Relaxed structures: ZnTe

In ZnTe, one Zn atom in 16 was replaced by Be, C or Zr. All runs used one cell of 32 atoms, in which the atoms and the lattice relaxed.

ZnTe (F-43m), relaxed in BEEF-vdW (VASP):
{"group": "F-43m", "cell": {"a": 6.231}, "sites": [["Te", "4c", 0.25, 0.25, 0.25], ["Zn", "4a", 0, 0, 0]]}

ZnTe (F-43m), relaxed in LDA (SIESTA):
{"group": "F-43m", "cell": {"a": 6.06}, "sites": [["Te", "4c", 0.25, 0.25, 0.25], ["Zn", "4a", 0, 0, 0]]}

Be substituting for Zn in ZnTe (F-43m), 1 in 16, relaxed in HSE06 (our DFT code):
{"group": "I-43m", "cell": {"a": 12.225}, "sites": [["Be", "2a", 0, 0, 0], ["Te", "8c", 0.1172, 0.1172, 0.1172], ["Te", "24g", 0.1244, 0.3737, 0.3737], ["Zn", "6b", 0, 0, 0.5], ["Zn", "24g", 0.0003, 0.2473, 0.7527]]}

Be substituting for Zn in ZnTe (F-43m), 1 in 16, relaxed in PBEsol (our DFT code):
{"group": "I-43m", "cell": {"a": 12.072}, "sites": [["Be", "2a", 0, 0, 0], ["Te", "8c", 0.1177, 0.1177, 0.1177], ["Te", "24g", 0.1244, 0.3738, 0.3738], ["Zn", "6b", 0, 0, 0.5], ["Zn", "24g", 0.0001, 0.2475, 0.7525]]}

Be substituting for Zn in ZnTe (F-43m), 1 in 16, relaxed in BEEF-vdW (VASP):
{"group": "I-43m", "cell": {"a": 12.391}, "sites": [["Be", "2a", 0, 0, 0], ["Te", "8c", 0.1168, 0.1168, 0.1168], ["Te", "24g", 0.1243, 0.3736, 0.3736], ["Zn", "6b", 0, 0, 0.5], ["Zn", "24g", 0.0005, 0.2471, 0.7529]]}

Be substituting for Zn in ZnTe (F-43m), 1 in 16, relaxed in r2SCAN+D3(BJ)-ATM (our DFT code):
{"group": "I-43m", "cell": {"a": 12.113}, "sites": [["Be", "2a", 0, 0, 0], ["Te", "8c", 0.118, 0.118, 0.118], ["Te", "24g", 0.1245, 0.3739, 0.3739], ["Zn", "6b", 0, 0, 0.5], ["Zn", "24g", 0.0001, 0.2476, 0.7524]]}

C substituting for Zn in ZnTe (F-43m), 1 in 16, relaxed in HSE06 (our DFT code):
{"group": "I-43m", "cell": {"a": 12.215}, "sites": [["C", "2a", 0, 0, 0], ["Te", "8c", 0.1152, 0.1152, 0.1152], ["Te", "24g", 0.1242, 0.3735, 0.3735], ["Zn", "6b", 0, 0, 0.5], ["Zn", "24g", 0.0007, 0.2466, 0.7534]]}

C substituting for Zn in ZnTe (F-43m), 1 in 16, relaxed in PBEsol (our DFT code):
{"group": "I-43m", "cell": {"a": 12.062}, "sites": [["C", "2a", 0, 0, 0], ["Te", "8c", 0.1155, 0.1155, 0.1155], ["Te", "24g", 0.1243, 0.3735, 0.3735], ["Zn", "6b", 0, 0, 0.5], ["Zn", "24g", 0.0004, 0.2467, 0.7533]]}

C substituting for Zn in ZnTe (F-43m), 1 in 16, relaxed in BEEF-vdW (VASP):
{"group": "I-43m", "cell": {"a": 12.392}, "sites": [["C", "2a", 0, 0, 0], ["Te", "8c", 0.1155, 0.1155, 0.1155], ["Te", "24g", 0.1244, 0.3735, 0.3735], ["Zn", "6b", 0, 0, 0.5], ["Zn", "24g", 0.0006, 0.2467, 0.7533]]}

C substituting for Zn in ZnTe (F-43m), 1 in 16, relaxed in r2SCAN+D3(BJ)-ATM (our DFT code):
{"group": "I-43m", "cell": {"a": 12.105}, "sites": [["C", "2a", 0, 0, 0], ["Te", "8c", 0.1164, 0.1164, 0.1164], ["Te", "24g", 0.1243, 0.3736, 0.3736], ["Zn", "6b", 0, 0, 0.5], ["Zn", "24g", 0.0005, 0.2469, 0.7531]]}

Zr substituting for Zn in ZnTe (F-43m), 1 in 16, spin-polarized, relaxed in HSE06 (our DFT code):
{"group": "I-43m", "cell": {"a": 12.368}, "sites": [["Te", "8c", 0.133, 0.133, 0.133], ["Te", "24g", 0.1235, 0.1235, 0.6256], ["Zn", "6b", 0, 0, 0.5], ["Zn", "24g", 0.0003, 0.2531, 0.2531], ["Zr", "2a", 0, 0, 0]]}

Zr substituting for Zn in ZnTe (F-43m), 1 in 16, spin-polarized, relaxed in PBEsol (our DFT code):
{"group": "I-43m", "cell": {"a": 12.222}, "sites": [["Te", "8c", 0.1323, 0.1323, 0.1323], ["Te", "24g", 0.1238, 0.1238, 0.6253], ["Zn", "6b", 0, 0, 0.5], ["Zn", "24g", 0.0008, 0.2533, 0.7467], ["Zr", "2a", 0, 0, 0]]}

Zr substituting for Zn in ZnTe (F-43m), 1 in 16, spin-polarized, relaxed in r2SCAN (our DFT code):
{"group": "I-43m", "cell": {"a": 12.308}, "sites": [["Te", "8c", 0.1334, 0.1334, 0.1334], ["Te", "24g", 0.1235, 0.1235, 0.6256], ["Zn", "6b", 0, 0, 0.5], ["Zn", "24g", 0.0002, 0.2533, 0.2533], ["Zr", "2a", 0, 0, 0]]}

Zr substituting for Zn in ZnTe (F-43m), 1 in 16, spin-polarized, relaxed in BEEF-vdW (VASP):
{"group": "I-43m", "cell": {"a": 12.556}, "sites": [["Te", "8c", 0.1314, 0.1314, 0.1314], ["Te", "24g", 0.1239, 0.1239, 0.6252], ["Zn", "6b", 0, 0, 0.5], ["Zn", "24g", 0.0005, 0.2531, 0.7469], ["Zr", "2a", 0, 0, 0]]}

Zr substituting for Zn in ZnTe (F-43m), 1 in 16, spin-polarized, relaxed in r2SCAN+D3(BJ)-ATM (our DFT code):
{"group": "I-43m", "cell": {"a": 12.251}, "sites": [["Te", "8c", 0.1335, 0.1335, 0.1335], ["Te", "24g", 0.1234, 0.1234, 0.6256], ["Zn", "6b", 0, 0, 0.5], ["Zn", "24g", 0.0001, 0.2534, 0.2534], ["Zr", "2a", 0, 0, 0]]}

Zr substituting for Zn in ZnTe (F-43m), 1 in 16, spin-polarized, relaxed in LDA (SIESTA):
{"group": "I-43m", "cell": {"a": 12.207}, "sites": [["Te", "8c", 0.1319, 0.1319, 0.1319], ["Te", "24g", 0.1238, 0.1238, 0.6254], ["Zn", "6b", 0, 0, 0.5], ["Zn", "24g", 0.0006, 0.2532, 0.7468], ["Zr", "2a", 0, 0, 0]]}
